Relaxed structures: CoNiAl2

The outermost plane of Al on both faces of a (110) film of CoNiAl2 was replaced by Si, Fe or In. The film has 16 atoms in its cell. They relaxed, at the in-plane lattice that an earlier step gave it.

A (110) film of CoNiAl2, about 8 Å thick, relaxed in PBEsol (VASP):
16
Lattice="5.7554 0 0 0 3.9981 0 0 0 18.9969" pbc="T T F"
Al 1.416 0 6.397
Al 4.339 0 6.397
Co 0 1.999 6.579
Ni 2.878 1.999 6.595
Co 0 0 8.521
Ni 2.878 0 8.521
Al 1.405 1.999 8.491
Al 4.35 1.999 8.491
Al 1.405 0 10.506
Al 4.35 0 10.506
Co 0 1.999 10.476
Ni 2.878 1.999 10.476
Co 0 0 12.418
Ni 2.878 0 12.402
Al 1.416 1.999 12.6
Al 4.339 1.999 12.6

A (110) film of CoNiAl2, about 8 Å thick, with Si for the outermost Al, spin-polarized, relaxed in PBEsol (VASP):
16
Lattice="5.7554 0 0 0 3.9981 0 0 0 19.2042" pbc="T T F"
Si 1.376 0 6.654
Si 4.379 0 6.654
Co 0 1.999 6.684
Ni 2.878 1.999 6.658
Ni 2.878 0 8.541
Co 0 0 8.583
Al 1.421 1.999 8.609
Al 4.335 1.999 8.609
Al 1.421 0 10.595
Al 4.335 0 10.595
Co 0 1.999 10.622
Ni 2.878 1.999 10.664
Co 0 0 12.52
Ni 2.878 0 12.547
Si 1.376 1.999 12.55
Si 4.379 1.999 12.55

A (110) film of CoNiAl2, about 8 Å thick, with Fe for the outermost Al, spin-polarized, relaxed in PBEsol (VASP):
16
Lattice="5.7554 0 0 0 3.9981 0 0 0 19.2042" pbc="T T F"
Fe 1.375 0 6.598
Fe 4.38 0 6.598
Co 0 1.999 6.708
Ni 2.878 1.999 6.72
Co 0 0 8.553
Ni 2.878 0 8.554
Al 1.431 1.999 8.617
Al 4.324 1.999 8.617
Al 1.431 0 10.587
Al 4.324 0 10.587
Co 0 1.999 10.651
Ni 2.878 1.999 10.651
Co 0 0 12.497
Ni 2.878 0 12.484
Fe 1.375 1.999 12.606
Fe 4.38 1.999 12.606

A (110) film of CoNiAl2, about 8 Å thick, with In for the outermost Al, relaxed in PBEsol (VASP):
16
Lattice="5.7554 0 0 0 3.9981 0 0 0 19.2042" pbc="T T F"
In 1.432 0 6.092
In 4.323 0 6.092
Co 0 1.999 6.709
Ni 2.878 1.999 6.744
Co 0 0 8.6
Ni 2.878 0 8.606
Al 1.394 1.999 8.63
Al 4.362 1.999 8.63
Al 1.394 0 10.574
Al 4.362 0 10.574
Co 0 1.999 10.604
Ni 2.878 1.999 10.598
Co 0 0 12.495
Ni 2.878 0 12.46
In 1.432 1.999 13.112
In 4.323 1.999 13.112
